Relaxed structures: Ti3Ni3Ga2B

Biaxial strain was applied to Ti3Ni3Ga2B in the (001) plane. Positive strain is tensile. Indices refer to the conventional cell of the ordered crystal (Amm2). The atoms and the rest of the lattice relaxed, so that the only stress is the imposed one.

Ti3Ni3Ga2B (Amm2), -1% biaxial strain in the (001) plane, relaxed in PBEsol (VASP):
{"group": "Amm2", "cell": {"a": 2.954, "b": 11.378, "c": 6.678}, "sites": [["B", "2a", 0, 0, 0.9632], ["Ga", "4e", 0.5, 0.1542, 0.5158], ["Ni", "2a", 0, 0, 0.6295], ["Ni", "4e", 0.5, 0.1185, 0.8829], ["Ti", "2b", 0.5, 0, 0.2322], ["Ti", "4d", 0, 0.1897, 0.1889]]}

Ti3Ni3Ga2B (Amm2), +1% biaxial strain in the (001) plane, relaxed in PBEsol (VASP):
{"group": "Amm2", "cell": {"a": 3.013, "b": 11.608, "c": 6.553}, "sites": [["B", "2a", 0, 0, 0.0365], ["Ga", "4e", 0.5, 0.1553, 0.4816], ["Ni", "2a", 0, 0, 0.3773], ["Ni", "4e", 0.5, 0.1152, 0.1162], ["Ti", "2b", 0.5, 0, 0.7651], ["Ti", "4d", 0, 0.1876, 0.8128]]}

Ti3Ni3Ga2B (Amm2), +2% biaxial strain in the (001) plane, relaxed in PBEsol (VASP):
{"group": "Amm2", "cell": {"a": 3.043, "b": 11.723, "c": 6.498}, "sites": [["B", "2a", 0, 0, 0.0358], ["Ga", "4e", 0.5, 0.1559, 0.4805], ["Ni", "2a", 0, 0, 0.3805], ["Ni", "4e", 0.5, 0.1134, 0.1158], ["Ti", "2b", 0.5, 0, 0.7634], ["Ti", "4d", 0, 0.1865, 0.8139]]}

Ti3Ni3Ga2B (Amm2), +2% biaxial strain in the (001) plane, other dimensions held, relaxed in PBEsol (VASP):
{"group": "Amm2", "cell": {"a": 3.043, "b": 11.723, "c": 6.614}, "sites": [["B", "2a", 0, 0, 0.0357], ["Ga", "4e", 0.5, 0.1546, 0.4813], ["Ni", "2a", 0, 0, 0.3762], ["Ni", "4e", 0.5, 0.1133, 0.1158], ["Ti", "2b", 0.5, 0, 0.7656], ["Ti", "4d", 0, 0.1871, 0.8142]]}
